Relaxed structures: HfZrTi2O8

In HfZrTi2O8, every Hf atom was replaced by Ge or Nb. Each began in the structure of HfZrTi2O8, and the atoms and the lattice relaxed within its symmetry.

GeZrTi2O8 (Imm2), relaxed in PBE (GPAW):
{"group": "Imm2", "cell": {"a": 6.562, "b": 6.648, "c": 6.082}, "sites": [["Ge", "2b", 0, 0.5, 0.5031], ["O", "4c", 0.1997, 0, 0.4839], ["O", "4c", 0.2024, 0, 0.0129], ["O", "4d", 0, 0.3114, 0.2568], ["O", "4d", 0, 0.3131, 0.7434], ["Ti", "2a", 0, 0, 0.2523], ["Ti", "2b", 0, 0.5, 0.0007], ["Zr", "2a", 0, 0, 0.75]]}

GeZrTi2O8 (Imm2), held on the lattice of HfZrTi2O8, relaxed in PBE (GPAW):
{"group": "Imm2", "cell": {"a": 6.745, "b": 6.754, "c": 6.222}, "sites": [["Ge", "2b", 0, 0.5, 0.5033], ["O", "4c", 0.1967, 0, 0.4834], ["O", "4c", 0.1992, 0, 0.0115], ["O", "4d", 0, 0.3145, 0.2553], ["O", "4d", 0, 0.3147, 0.7431], ["Ti", "2a", 0, 0, 0.2565], ["Ti", "2b", 0, 0.5, 0.0003], ["Zr", "2a", 0, 0, 0.7531]]}
